Relaxed structures: W3Mo2S10

Sheets with different numbers of layers were taken from layered W3Mo2S10, stacked as in the bulk. Each sheet stands free in vacuum, and its atoms and in-plane lattice relaxed.

W3Mo2S10 (Cm), relaxed in rVV10:
{"group": "Cm", "cell": {"a": 12.539, "b": 3.218, "c": 14.408, "beta": 106.96}, "sites": [["Mo", "2a", 0.1993, 0, 0.4006], ["Mo", "2a", 0.3994, 0, 0.8007], ["S", "2a", 0.0135, 0, 0.2837], ["S", "2a", 0.0515, 0, 0.8501], ["S", "2a", 0.1136, 0.5, 0.4841], ["S", "2a", 0.1512, 0.5, 0.0495], ["S", "2a", 0.2137, 0, 0.6837], ["S", "2a", 0.2511, 0, 0.2497], ["S", "2a", 0.3135, 0.5, 0.8841], ["S", "2a", 0.3514, 0.5, 0.4501], ["S", "2a", 0.4132, 0, 0.0835], ["S", "2a", 0.4511, 0, 0.6497], ["W", "2a", 0.099, 0.5, 0.2], ["W", "2a", 0.2989, 0.5, 0.5997], ["W", "2a", 0.4988, 0.5, 0.9995]]}

A sheet of W3Mo2S10 (Cm), 1 layer, relaxed in r2SCAN+D3(BJ):
15
Lattice="13.8277 0.0001 0 -0.3638 3.1508 0 0 0 16.1616" pbc="T T F"
S 3.641 0.42 6.525
S 9.099 1.051 6.524
S 0.724 1.68 6.522
S 6.182 2.31 6.523
S 11.648 2.941 6.522
Mo 1.812 0.209 8.081
Mo 7.272 0.84 8.081
W 12.743 1.471 8.081
W 4.372 2.101 8.081
W 9.827 2.731 8.081
S 3.641 0.42 9.637
S 9.099 1.051 9.639
S 0.724 1.68 9.641
S 6.182 2.31 9.64
S 11.648 2.941 9.64

A sheet of W3Mo2S10 (Cm), 1 layer, relaxed in rVV10:
15
Lattice="14.0076 0.0001 0 -0.3685 3.1918 0 0 0 16.1616" pbc="T T F"
S 3.688 0.426 6.502
S 9.217 1.064 6.501
S 0.734 1.702 6.499
S 6.263 2.34 6.5
S 11.8 2.98 6.498
Mo 1.835 0.212 8.081
Mo 7.367 0.851 8.081
W 12.91 1.49 8.081
W 4.429 2.129 8.081
W 9.954 2.766 8.081
S 3.688 0.426 9.66
S 9.217 1.064 9.662
S 0.734 1.702 9.664
S 6.263 2.34 9.662
S 11.8 2.98 9.664

A sheet of W3Mo2S10 (Cm), 2 layers, relaxed in r2SCAN+D3(BJ):
30
Lattice="13.8247 0.0001 0 -0.3637 3.1501 0 0 0 22.3616" pbc="T T F"
S 3.641 0.42 6.529
S 9.098 1.05 6.526
S 0.725 1.68 6.524
S 6.182 2.31 6.526
S 11.647 2.941 6.524
Mo 1.812 0.209 8.084
Mo 7.271 0.84 8.084
W 12.742 1.471 8.084
W 4.372 2.101 8.085
W 9.826 2.73 8.083
S 3.641 0.42 9.639
S 9.099 1.05 9.639
S 0.724 1.68 9.642
S 6.182 2.31 9.641
S 11.647 2.941 9.641
S 5.453 0.63 12.721
S 10.917 1.26 12.721
S 2.548 1.89 12.724
S 8.006 2.52 12.723
S 13.456 3.15 12.72
W 3.643 0.421 14.278
W 9.096 1.05 14.279
Mo 0.72 1.679 14.279
Mo 6.179 2.309 14.278
W 11.649 2.941 14.279
S 5.453 0.63 15.836
S 10.918 1.26 15.838
S 2.548 1.89 15.834
S 8.005 2.52 15.836
S 13.457 3.15 15.838

A sheet of W3Mo2S10 (Cm), 2 layers, relaxed in rVV10:
30
Lattice="14.0174 0 0 -0.3688 3.1941 0 0 0 22.3616" pbc="T T F"
S 3.691 0.426 6.493
S 9.224 1.065 6.49
S 0.735 1.703 6.489
S 6.268 2.342 6.491
S 11.81 2.982 6.488
Mo 1.837 0.212 8.071
Mo 7.373 0.851 8.071
W 12.92 1.492 8.071
W 4.433 2.13 8.072
W 9.962 2.769 8.07
S 3.691 0.426 9.65
S 9.225 1.065 9.65
S 0.735 1.703 9.652
S 6.269 2.342 9.651
S 11.809 2.982 9.652
S 5.529 0.638 12.71
S 11.069 1.278 12.71
S 2.583 1.917 12.713
S 8.116 2.555 12.712
S 13.644 3.194 12.71
W 3.694 0.426 14.291
W 9.222 1.065 14.292
Mo 0.729 1.703 14.292
Mo 6.265 2.342 14.292
W 11.812 2.982 14.292
S 5.529 0.638 15.871
S 11.07 1.278 15.874
S 2.583 1.917 15.87
S 8.116 2.555 15.872
S 13.644 3.194 15.873
